Relaxed structures: GeSiO4

In GeSiO4, every Ge atom was replaced by Zr, Sn or Hf. Each began in the structure of GeSiO4, and the atoms and the lattice relaxed within its symmetry.

HfSiO4 (Cmmm), held on the lattice of GeSiO4, relaxed in PBE (VASP):
{"group": "Cmmm", "cell": {"a": 6.126, "b": 6.202, "c": 2.801}, "sites": [["Hf", "2c", 0, 0.5, 0.5], ["O", "4g", 0.2253, 0.5, 0], ["O", "4j", 0, 0.1799, 0.5], ["Si", "2a", 0, 0, 0]]}
